Relaxed structures: GaAl6P3As4

One point defect at a time was put into GaAl6P3As4: Al vacancy (next to 3 As and 3 P); Ga-on-As antisite (next to 4 Al and 2 Ga); P-on-As antisite (next to 5 Al and 1 Ga). The perfect cell has 28 atoms. Its lattice was held, and the atoms relaxed.

GaAl6P3As4 (P-1), relaxed in r2SCAN:
{"group": "P-1", "cell": {"a": 3.647, "b": 6.346, "c": 11.05, "alpha": 95.04, "beta": 90.0, "gamma": 106.7}, "sites": [["Al", "2i", 0.1412, 0.2826, 0.0638], ["Al", "2i", 0.2883, 0.5771, 0.6518], ["Al", "2i", 0.4183, 0.837, 0.2024], ["As", "2i", 0.0705, 0.1397, 0.2778], ["As", "2i", 0.3535, 0.7068, 0.4243], ["Ga", "1b", 0, 0, 0.5], ["P", "1d", 0.5, 0, 0], ["P", "2i", 0.2162, 0.4319, 0.8623]]}

GaAl6P3As4 (P-1), relaxed in PBEsol:
{"group": "P-1", "cell": {"a": 3.627, "b": 6.339, "c": 11.004, "alpha": 94.78, "beta": 90.0, "gamma": 106.62}, "sites": [["Al", "2i", 0.1409, 0.2816, 0.0635], ["Al", "2i", 0.2896, 0.5797, 0.6525], ["Al", "2i", 0.4171, 0.8336, 0.202], ["As", "2i", 0.0669, 0.1333, 0.2782], ["As", "2i", 0.3529, 0.7045, 0.4257], ["Ga", "1b", 0, 0, 0.5], ["P", "1d", 0.5, 0, 0], ["P", "2i", 0.2185, 0.4372, 0.862]]}

A neutral Al vacancy (next to 3 As and 3 P) in GaAl6P3As4 (P-1), 28-atom cell, relaxed in r2SCAN:
27
Lattice="-6.0782 1.8233 -0.0253 0 7.2931 0 1.0595 3.6466 -10.9991" pbc="T T T"
P -5.021 7.267 -10.979
P 0.965 9.133 -10.929
Al -3.406 5.423 -10.393
Al -3.416 9.185 -10.387
P -1.791 7.249 -9.47
P -1.79 10.961 -9.459
Al -0.165 5.481 -8.792
Al -0.194 9.106 -8.824
As -4.481 9.138 -7.962
As -4.527 5.476 -7.935
Al -2.829 3.662 -7.163
Al -2.831 7.296 -7.248
As -1.09 9.118 -6.411
As -1.119 5.465 -6.325
Ga -5.539 5.467 -5.454
Ga -5.542 9.098 -5.457
As -3.721 7.267 -4.879
As -3.751 3.645 -4.729
Al -2.2 5.499 -3.719
Al -2.269 9.023 -3.719
As -0.562 3.542 -3.148
As -0.477 7.324 -3.08
Al -4.869 3.653 -2.208
P -3.176 1.935 -1.471
P -3.253 5.427 -1.5
Al -1.67 3.722 -0.75
Al -1.699 7.295 -0.732

A neutral Al vacancy (next to 3 As and 3 P) in GaAl6P3As4 (P-1), 28-atom cell, relaxed in PBEsol:
27
Lattice="-6.0741 1.8134 -0.041 0 7.2534 0 1.0302 3.6267 -10.9561" pbc="T T T"
P 1.021 5.433 -10.905
P 0.947 9.079 -10.918
Al -3.44 5.388 -10.394
Al -3.444 9.132 -10.338
P -1.84 7.217 -9.481
P -1.832 10.905 -9.4
Al -0.246 9.05 -8.811
Al -0.213 5.466 -8.746
As -4.588 5.43 -7.953
As -4.555 9.102 -7.914
Al -2.865 7.242 -7.275
Al -2.86 3.656 -7.126
As -1.172 9.054 -6.337
As -1.169 5.456 -6.247
Ga -5.538 5.42 -5.493
Ga -5.528 9.059 -5.435
As -3.723 7.212 -4.889
As -3.769 3.632 -4.694
Al -2.197 8.951 -3.763
Al -2.179 5.481 -3.707
As -0.53 3.54 -3.138
As -0.414 7.246 -3.014
Al -4.839 3.652 -2.202
P -3.165 1.904 -1.516
P -3.238 5.422 -1.497
Al -1.652 3.683 -0.769
Al -1.7 7.271 -0.706

A neutral Ga-on-As antisite (next to 4 Al and 2 Ga) in GaAl6P3As4 (P-1), 28-atom cell, relaxed in r2SCAN:
28
Lattice="-6.0782 1.8233 -0.0253 0 7.2931 0 1.0595 3.6466 -10.9991" pbc="T T T"
P -4.997 7.291 -11.015
P -5.015 10.955 -10.997
Al -3.352 5.467 -10.325
Al -3.38 9.129 -10.29
P -1.657 7.284 -9.579
P -1.732 10.942 -9.447
Al -0.141 5.473 -8.755
Al -0.152 9.121 -8.774
As -4.516 5.464 -7.996
As -4.474 9.107 -7.936
Al -2.771 7.286 -7.452
Al -2.867 3.657 -7.148
As -1.347 5.531 -6.275
As -1.244 9.084 -6.301
Ga 0.438 3.594 -5.599
Ga 0.45 7.326 -5.524
Ga -3.907 7.255 -4.81
As -3.843 3.627 -4.619
Al -2.08 9.197 -3.802
Al -2.143 5.404 -3.747
As -0.425 3.696 -3.075
As -0.546 7.269 -3.038
Al -4.874 3.637 -2.222
Al -4.868 7.299 -2.097
P -3.255 1.814 -1.565
P -3.29 5.468 -1.511
Al -1.568 3.661 -0.771
Al -1.646 7.291 -0.669

A neutral Ga-on-As antisite (next to 4 Al and 2 Ga) in GaAl6P3As4 (P-1), 28-atom cell, relaxed in PBEsol:
28
Lattice="-6.0741 1.8134 -0.041 0 7.2534 0 1.0302 3.6267 -10.9561" pbc="T T T"
P -5.03 7.252 -10.966
P -5.03 10.894 -10.99
Al -3.373 5.432 -10.318
Al -3.413 9.081 -10.242
P -1.713 7.238 -9.578
P -1.789 10.886 -9.395
Al -0.205 9.052 -8.763
Al -0.201 5.451 -8.703
As -4.573 5.417 -7.983
As -4.539 9.068 -7.895
Al -2.827 7.233 -7.448
Al -2.901 3.641 -7.108
As -1.298 9.009 -6.299
As -1.362 5.506 -6.229
Ga 0.406 3.575 -5.594
Ga 0.436 7.291 -5.472
Ga -3.845 7.214 -4.842
As -3.852 3.624 -4.612
Al -2.076 9.148 -3.804
Al -2.145 5.38 -3.704
As -0.382 3.676 -3.1
As -0.509 7.235 -3.016
Al -4.855 3.618 -2.198
Al -4.825 7.269 -2.145
P -3.212 1.81 -1.579
P -3.27 5.442 -1.493
Al -1.554 3.636 -0.793
Al -1.647 7.254 -0.648

A neutral P-on-As antisite (next to 5 Al and 1 Ga) in GaAl6P3As4 (P-1), 28-atom cell, relaxed in r2SCAN:
28
Lattice="-6.0782 1.8233 -0.0253 0 7.2931 0 1.0595 3.6466 -10.9991" pbc="T T T"
Al -3.367 5.462 -10.325
Al -3.384 9.123 -10.317
P -1.713 7.291 -9.506
P -1.701 10.945 -9.485
Al -0.143 5.478 -8.775
Al -0.145 9.113 -8.79
As -4.453 5.466 -7.977
As -4.462 9.118 -7.97
Al -2.811 3.646 -7.172
Al -2.814 7.294 -7.19
As -1.159 5.484 -6.314
As -1.157 9.107 -6.34
Ga -5.524 5.456 -5.541
Ga 0.507 7.306 -5.391
As -3.823 3.638 -4.671
As -3.842 7.297 -4.695
Al -2.158 5.529 -3.79
Al -2.141 9.057 -3.816
As -0.559 3.647 -3.073
P -0.572 7.295 -3.032
Al -4.914 3.609 -2.267
Al -4.93 7.33 -2.281
P -3.322 1.812 -1.544
P -3.329 5.477 -1.532
Al -1.645 7.286 -0.763
Al -1.669 3.655 -0.728
P -0.008 1.818 -0.017
P -0.007 5.472 -0.014

A neutral P-on-As antisite (next to 5 Al and 1 Ga) in GaAl6P3As4 (P-1), 28-atom cell, relaxed in PBEsol:
28
Lattice="-6.0741 1.8134 -0.041 0 7.2534 0 1.0302 3.6267 -10.9561" pbc="T T T"
Al -3.402 5.428 -10.306
Al -3.414 9.076 -10.284
P -1.777 7.249 -9.474
P -1.76 10.884 -9.453
Al -0.193 9.059 -8.769
Al -0.188 5.45 -8.746
As -4.517 5.435 -7.961
As -4.523 9.075 -7.925
Al -2.837 3.635 -7.159
Al -2.849 7.249 -7.181
As -1.184 5.461 -6.277
As -1.193 9.054 -6.311
Ga -5.535 5.419 -5.536
Ga -5.564 9.089 -5.406
As -3.794 3.626 -4.672
As -3.833 7.249 -4.706
Al -2.139 5.505 -3.771
Al -2.132 8.999 -3.804
As -0.527 3.619 -3.074
P -0.531 7.257 -3.022
Al -4.899 3.59 -2.268
Al -4.917 7.289 -2.287
P -3.295 1.802 -1.556
P -3.306 5.451 -1.538
Al -1.641 7.249 -0.761
Al -1.673 3.632 -0.731
P -0.011 1.814 -0.009
P -0.013 5.436 -0.017
